Relaxed structures: HfZrCu2Ga2

A uniaxial stress strained HfZrCu2Ga2 along [0001]. Positive strain is tensile. The atoms and the rest of the lattice relaxed, so that the only stress is the imposed one.

HfZrCu2Ga2 (P-6m2), unstable to distortion according to a learned potential, relaxed in r2SCAN (our DFT code):
{"group": "P-6m2", "cell": {"a": 4.191, "c": 12.803}, "sites": [["Cu", "1c", "1/3", "2/3", 0], ["Cu", "1d", "1/3", "2/3", 0.5], ["Cu", "2i", "2/3", "1/3", 0.2617], ["Ga", "1e", "2/3", "1/3", 0], ["Ga", "1f", "2/3", "1/3", 0.5], ["Ga", "2h", "1/3", "2/3", 0.2511], ["Hf", "2g", 0, 0, 0.3766], ["Zr", "2g", 0, 0, 0.1267]]}

HfZrCu2Ga2 (P-6m2), unstable to distortion according to a learned potential, relaxed in PBEsol (our DFT code):
{"group": "P-6m2", "cell": {"a": 4.184, "c": 12.578}, "sites": [["Cu", "1c", "1/3", "2/3", 0], ["Cu", "1d", "1/3", "2/3", 0.5], ["Cu", "2i", "2/3", "1/3", 0.26], ["Ga", "1e", "2/3", "1/3", 0], ["Ga", "1f", "2/3", "1/3", 0.5], ["Ga", "2h", "1/3", "2/3", 0.25], ["Hf", "2g", 0, 0, 0.3762], ["Zr", "2g", 0, 0, 0.1263]]}

HfZrCu2Ga2 (P-6m2), unstable to distortion according to a learned potential, relaxed in BEEF-vdW (VASP):
{"group": "P-6m2", "cell": {"a": 4.27, "c": 12.692}, "sites": [["Cu", "1c", "1/3", "2/3", 0], ["Cu", "1d", "1/3", "2/3", 0.5], ["Cu", "2i", "2/3", "1/3", 0.2608], ["Ga", "1e", "2/3", "1/3", 0], ["Ga", "1f", "2/3", "1/3", 0.5], ["Ga", "2h", "1/3", "2/3", 0.2498], ["Hf", "2g", 0, 0, 0.3764], ["Zr", "2g", 0, 0, 0.1265]]}

HfZrCu2Ga2 (P-6m2), unstable to distortion according to a learned potential, relaxed in LDA (GPAW):
{"group": "P-6m2", "cell": {"a": 4.156, "c": 12.417}, "sites": [["Cu", "1c", "1/3", "2/3", 0], ["Cu", "1d", "1/3", "2/3", 0.5], ["Cu", "2i", "2/3", "1/3", 0.2613], ["Ga", "1e", "2/3", "1/3", 0], ["Ga", "1f", "2/3", "1/3", 0.5], ["Ga", "2h", "1/3", "2/3", 0.2489], ["Hf", "2g", 0, 0, 0.3761], ["Zr", "2g", 0, 0, 0.1262]]}

HfZrCu2Ga2 (P-6m2), unstable to distortion according to a learned potential, relaxed in r2SCAN+SOC (our DFT code):
{"group": "P-6m2", "cell": {"a": 4.192, "c": 12.785}, "sites": [["Cu", "1c", "1/3", "2/3", 0], ["Cu", "1d", "1/3", "2/3", 0.5], ["Cu", "2i", "2/3", "1/3", 0.262], ["Ga", "1e", "2/3", "1/3", 0], ["Ga", "1f", "2/3", "1/3", 0.5], ["Ga", "2h", "1/3", "2/3", 0.2511], ["Hf", "2g", 0, 0, 0.3766], ["Zr", "2g", 0, 0, 0.1268]]}

HfZrCu2Ga2 (P-6m2), unstable to distortion according to a learned potential, relaxed in HSE06 (our DFT code):
{"group": "P-6m2", "cell": {"a": 4.22, "c": 12.83}, "sites": [["Cu", "1c", "1/3", "2/3", 0], ["Cu", "1d", "1/3", "2/3", 0.5], ["Cu", "2i", "2/3", "1/3", 0.2599], ["Ga", "1e", "2/3", "1/3", 0], ["Ga", "1f", "2/3", "1/3", 0.5], ["Ga", "2h", "1/3", "2/3", 0.2492], ["Hf", "2g", 0, 0, 0.376], ["Zr", "2g", 0, 0, 0.1262]]}

HfZrCu2Ga2 (P-6m2), -1% uniaxial strain along [0001], relaxed in r2SCAN (our DFT code):
{"group": "P-6m2", "cell": {"a": 4.204, "c": 12.676}, "sites": [["Cu", "1c", "1/3", "2/3", 0], ["Cu", "1d", "1/3", "2/3", 0.5], ["Cu", "2i", "2/3", "1/3", 0.2613], ["Ga", "1e", "2/3", "1/3", 0], ["Ga", "1f", "2/3", "1/3", 0.5], ["Ga", "2h", "1/3", "2/3", 0.251], ["Hf", "2g", 0, 0, 0.3765], ["Zr", "2g", 0, 0, 0.1266]]}

HfZrCu2Ga2 (P-6m2), -1% uniaxial strain along [0001], relaxed in PBEsol (our DFT code):
{"group": "P-6m2", "cell": {"a": 4.198, "c": 12.452}, "sites": [["Cu", "1c", "1/3", "2/3", 0], ["Cu", "1d", "1/3", "2/3", 0.5], ["Cu", "2i", "2/3", "1/3", 0.2598], ["Ga", "1e", "2/3", "1/3", 0], ["Ga", "1f", "2/3", "1/3", 0.5], ["Ga", "2h", "1/3", "2/3", 0.2498], ["Hf", "2g", 0, 0, 0.3761], ["Zr", "2g", 0, 0, 0.1262]]}

HfZrCu2Ga2 (P-6m2), -1% uniaxial strain along [0001], relaxed in BEEF-vdW (VASP):
{"group": "P-6m2", "cell": {"a": 4.284, "c": 12.562}, "sites": [["Cu", "1c", "1/3", "2/3", 0], ["Cu", "1d", "1/3", "2/3", 0.5], ["Cu", "2i", "2/3", "1/3", 0.2605], ["Ga", "1e", "2/3", "1/3", 0], ["Ga", "1f", "2/3", "1/3", 0.5], ["Ga", "2h", "1/3", "2/3", 0.2496], ["Hf", "2g", 0, 0, 0.3763], ["Zr", "2g", 0, 0, 0.1264]]}

HfZrCu2Ga2 (P-6m2), -1% uniaxial strain along [0001], relaxed in HSE06 (our DFT code):
{"group": "P-6m2", "cell": {"a": 4.233, "c": 12.702}, "sites": [["Cu", "1c", "1/3", "2/3", 0], ["Cu", "1d", "1/3", "2/3", 0.5], ["Cu", "2i", "2/3", "1/3", 0.2597], ["Ga", "1e", "2/3", "1/3", 0], ["Ga", "1f", "2/3", "1/3", 0.5], ["Ga", "2h", "1/3", "2/3", 0.2489], ["Hf", "2g", 0, 0, 0.3759], ["Zr", "2g", 0, 0, 0.1261]]}

HfZrCu2Ga2 (P-6m2), -0.5% uniaxial strain along [0001], relaxed in r2SCAN (our DFT code):
{"group": "P-6m2", "cell": {"a": 4.197, "c": 12.74}, "sites": [["Cu", "1c", "1/3", "2/3", 0], ["Cu", "1d", "1/3", "2/3", 0.5], ["Cu", "2i", "2/3", "1/3", 0.2615], ["Ga", "1e", "2/3", "1/3", 0], ["Ga", "1f", "2/3", "1/3", 0.5], ["Ga", "2h", "1/3", "2/3", 0.2511], ["Hf", "2g", 0, 0, 0.3765], ["Zr", "2g", 0, 0, 0.1266]]}

HfZrCu2Ga2 (P-6m2), -0.5% uniaxial strain along [0001], relaxed in PBEsol (our DFT code):
{"group": "P-6m2", "cell": {"a": 4.191, "c": 12.515}, "sites": [["Cu", "1c", "1/3", "2/3", 0], ["Cu", "1d", "1/3", "2/3", 0.5], ["Cu", "2i", "2/3", "1/3", 0.2599], ["Ga", "1e", "2/3", "1/3", 0], ["Ga", "1f", "2/3", "1/3", 0.5], ["Ga", "2h", "1/3", "2/3", 0.2499], ["Hf", "2g", 0, 0, 0.3761], ["Zr", "2g", 0, 0, 0.1263]]}

HfZrCu2Ga2 (P-6m2), -0.5% uniaxial strain along [0001], relaxed in BEEF-vdW (VASP):
{"group": "P-6m2", "cell": {"a": 4.277, "c": 12.626}, "sites": [["Cu", "1c", "1/3", "2/3", 0], ["Cu", "1d", "1/3", "2/3", 0.5], ["Cu", "2i", "2/3", "1/3", 0.2606], ["Ga", "1e", "2/3", "1/3", 0], ["Ga", "1f", "2/3", "1/3", 0.5], ["Ga", "2h", "1/3", "2/3", 0.2496], ["Hf", "2g", 0, 0, 0.3763], ["Zr", "2g", 0, 0, 0.1265]]}

HfZrCu2Ga2 (P-6m2), -0.5% uniaxial strain along [0001], relaxed in HSE06 (our DFT code):
{"group": "P-6m2", "cell": {"a": 4.226, "c": 12.766}, "sites": [["Cu", "1c", "1/3", "2/3", 0], ["Cu", "1d", "1/3", "2/3", 0.5], ["Cu", "2i", "2/3", "1/3", 0.2598], ["Ga", "1e", "2/3", "1/3", 0], ["Ga", "1f", "2/3", "1/3", 0.5], ["Ga", "2h", "1/3", "2/3", 0.2491], ["Hf", "2g", 0, 0, 0.376], ["Zr", "2g", 0, 0, 0.1262]]}

HfZrCu2Ga2 (P-6m2), +0.5% uniaxial strain along [0001], relaxed in r2SCAN (our DFT code):
{"group": "P-6m2", "cell": {"a": 4.184, "c": 12.868}, "sites": [["Cu", "1c", "1/3", "2/3", 0], ["Cu", "1d", "1/3", "2/3", 0.5], ["Cu", "2i", "2/3", "1/3", 0.262], ["Ga", "1e", "2/3", "1/3", 0], ["Ga", "1f", "2/3", "1/3", 0.5], ["Ga", "2h", "1/3", "2/3", 0.2512], ["Hf", "2g", 0, 0, 0.3766], ["Zr", "2g", 0, 0, 0.1267]]}

HfZrCu2Ga2 (P-6m2), +0.5% uniaxial strain along [0001], relaxed in PBEsol (our DFT code):
{"group": "P-6m2", "cell": {"a": 4.178, "c": 12.64}, "sites": [["Cu", "1c", "1/3", "2/3", 0], ["Cu", "1d", "1/3", "2/3", 0.5], ["Cu", "2i", "2/3", "1/3", 0.2601], ["Ga", "1e", "2/3", "1/3", 0], ["Ga", "1f", "2/3", "1/3", 0.5], ["Ga", "2h", "1/3", "2/3", 0.2501], ["Hf", "2g", 0, 0, 0.3762], ["Zr", "2g", 0, 0, 0.1264]]}

HfZrCu2Ga2 (P-6m2), +0.5% uniaxial strain along [0001], relaxed in BEEF-vdW (VASP):
{"group": "P-6m2", "cell": {"a": 4.264, "c": 12.753}, "sites": [["Cu", "1c", "1/3", "2/3", 0], ["Cu", "1d", "1/3", "2/3", 0.5], ["Cu", "2i", "2/3", "1/3", 0.261], ["Ga", "1e", "2/3", "1/3", 0], ["Ga", "1f", "2/3", "1/3", 0.5], ["Ga", "2h", "1/3", "2/3", 0.2499], ["Hf", "2g", 0, 0, 0.3764], ["Zr", "2g", 0, 0, 0.1266]]}

HfZrCu2Ga2 (P-6m2), +0.5% uniaxial strain along [0001], relaxed in HSE06 (our DFT code):
{"group": "P-6m2", "cell": {"a": 4.213, "c": 12.895}, "sites": [["Cu", "1c", "1/3", "2/3", 0], ["Cu", "1d", "1/3", "2/3", 0.5], ["Cu", "2i", "2/3", "1/3", 0.2602], ["Ga", "1e", "2/3", "1/3", 0], ["Ga", "1f", "2/3", "1/3", 0.5], ["Ga", "2h", "1/3", "2/3", 0.2493], ["Hf", "2g", 0, 0, 0.3761], ["Zr", "2g", 0, 0, 0.1263]]}

HfZrCu2Ga2 (P-6m2), +1% uniaxial strain along [0001], relaxed in r2SCAN (our DFT code):
{"group": "P-6m2", "cell": {"a": 4.178, "c": 12.932}, "sites": [["Cu", "1c", "1/3", "2/3", 0], ["Cu", "1d", "1/3", "2/3", 0.5], ["Cu", "2i", "2/3", "1/3", 0.2622], ["Ga", "1e", "2/3", "1/3", 0], ["Ga", "1f", "2/3", "1/3", 0.5], ["Ga", "2h", "1/3", "2/3", 0.2512], ["Hf", "2g", 0, 0, 0.3767], ["Zr", "2g", 0, 0, 0.1268]]}

HfZrCu2Ga2 (P-6m2), +1% uniaxial strain along [0001], relaxed in PBEsol (our DFT code):
{"group": "P-6m2", "cell": {"a": 4.171, "c": 12.703}, "sites": [["Cu", "1c", "1/3", "2/3", 0], ["Cu", "1d", "1/3", "2/3", 0.5], ["Cu", "2i", "2/3", "1/3", 0.2603], ["Ga", "1e", "2/3", "1/3", 0], ["Ga", "1f", "2/3", "1/3", 0.5], ["Ga", "2h", "1/3", "2/3", 0.2503], ["Hf", "2g", 0, 0, 0.3763], ["Zr", "2g", 0, 0, 0.1264]]}

HfZrCu2Ga2 (P-6m2), +1% uniaxial strain along [0001], relaxed in BEEF-vdW (VASP):
{"group": "P-6m2", "cell": {"a": 4.257, "c": 12.816}, "sites": [["Cu", "1c", "1/3", "2/3", 0], ["Cu", "1d", "1/3", "2/3", 0.5], ["Cu", "2i", "2/3", "1/3", 0.2611], ["Ga", "1e", "2/3", "1/3", 0], ["Ga", "1f", "2/3", "1/3", 0.5], ["Ga", "2h", "1/3", "2/3", 0.25], ["Hf", "2g", 0, 0, 0.3765], ["Zr", "2g", 0, 0, 0.1267]]}

HfZrCu2Ga2 (P-6m2), +1% uniaxial strain along [0001], relaxed in LDA (GPAW):
{"group": "P-6m2", "cell": {"a": 4.144, "c": 12.539}, "sites": [["Cu", "1c", "1/3", "2/3", 0], ["Cu", "1d", "1/3", "2/3", 0.5], ["Cu", "2i", "2/3", "1/3", 0.2618], ["Ga", "1e", "2/3", "1/3", 0], ["Ga", "1f", "2/3", "1/3", 0.5], ["Ga", "2h", "1/3", "2/3", 0.249], ["Hf", "2g", 0, 0, 0.3762], ["Zr", "2g", 0, 0, 0.1263]]}

HfZrCu2Ga2 (P-6m2), +1% uniaxial strain along [0001], relaxed in r2SCAN+SOC (our DFT code):
{"group": "P-6m2", "cell": {"a": 4.18, "c": 12.911}, "sites": [["Cu", "1c", "1/3", "2/3", 0], ["Cu", "1d", "1/3", "2/3", 0.5], ["Cu", "2i", "2/3", "1/3", 0.2626], ["Ga", "1e", "2/3", "1/3", 0], ["Ga", "1f", "2/3", "1/3", 0.5], ["Ga", "2h", "1/3", "2/3", 0.2512], ["Hf", "2g", 0, 0, 0.3767], ["Zr", "2g", 0, 0, 0.1268]]}

HfZrCu2Ga2 (P-6m2), +1% uniaxial strain along [0001], relaxed in HSE06 (our DFT code):
{"group": "P-6m2", "cell": {"a": 4.207, "c": 12.959}, "sites": [["Cu", "1c", "1/3", "2/3", 0], ["Cu", "1d", "1/3", "2/3", 0.5], ["Cu", "2i", "2/3", "1/3", 0.2604], ["Ga", "1e", "2/3", "1/3", 0], ["Ga", "1f", "2/3", "1/3", 0.5], ["Ga", "2h", "1/3", "2/3", 0.2494], ["Hf", "2g", 0, 0, 0.3761], ["Zr", "2g", 0, 0, 0.1263]]}

HfZrCu2Ga2 (P-6m2), +1% uniaxial strain along [0001], other dimensions held, relaxed in r2SCAN (our DFT code):
{"group": "P-6m2", "cell": {"a": 4.19, "c": 12.932}, "sites": [["Cu", "1c", "1/3", "2/3", 0], ["Cu", "1d", "1/3", "2/3", 0.5], ["Cu", "2i", "2/3", "1/3", 0.2625], ["Ga", "1e", "2/3", "1/3", 0], ["Ga", "1f", "2/3", "1/3", 0.5], ["Ga", "2h", "1/3", "2/3", 0.2512], ["Hf", "2g", 0, 0, 0.3767], ["Zr", "2g", 0, 0, 0.1268]]}

HfZrCu2Ga2 (P-6m2), +1% uniaxial strain along [0001], other dimensions held, relaxed in PBEsol (our DFT code):
{"group": "P-6m2", "cell": {"a": 4.184, "c": 12.703}, "sites": [["Cu", "1c", "1/3", "2/3", 0], ["Cu", "1d", "1/3", "2/3", 0.5], ["Cu", "2i", "2/3", "1/3", 0.2605], ["Ga", "1e", "2/3", "1/3", 0], ["Ga", "1f", "2/3", "1/3", 0.5], ["Ga", "2h", "1/3", "2/3", 0.2502], ["Hf", "2g", 0, 0, 0.3763], ["Zr", "2g", 0, 0, 0.1264]]}

HfZrCu2Ga2 (P-6m2), +1% uniaxial strain along [0001], other dimensions held, relaxed in BEEF-vdW (VASP):
{"group": "P-6m2", "cell": {"a": 4.27, "c": 12.816}, "sites": [["Cu", "1c", "1/3", "2/3", 0], ["Cu", "1d", "1/3", "2/3", 0.5], ["Cu", "2i", "2/3", "1/3", 0.2612], ["Ga", "1e", "2/3", "1/3", 0], ["Ga", "1f", "2/3", "1/3", 0.5], ["Ga", "2h", "1/3", "2/3", 0.25], ["Hf", "2g", 0, 0, 0.3765], ["Zr", "2g", 0, 0, 0.1267]]}

HfZrCu2Ga2 (P-6m2), +1% uniaxial strain along [0001], other dimensions held, relaxed in HSE06 (our DFT code):
{"group": "P-6m2", "cell": {"a": 4.219, "c": 12.959}, "sites": [["Cu", "1c", "1/3", "2/3", 0], ["Cu", "1d", "1/3", "2/3", 0.5], ["Cu", "2i", "2/3", "1/3", 0.2605], ["Ga", "1e", "2/3", "1/3", 0], ["Ga", "1f", "2/3", "1/3", 0.5], ["Ga", "2h", "1/3", "2/3", 0.2494], ["Hf", "2g", 0, 0, 0.3761], ["Zr", "2g", 0, 0, 0.1263]]}
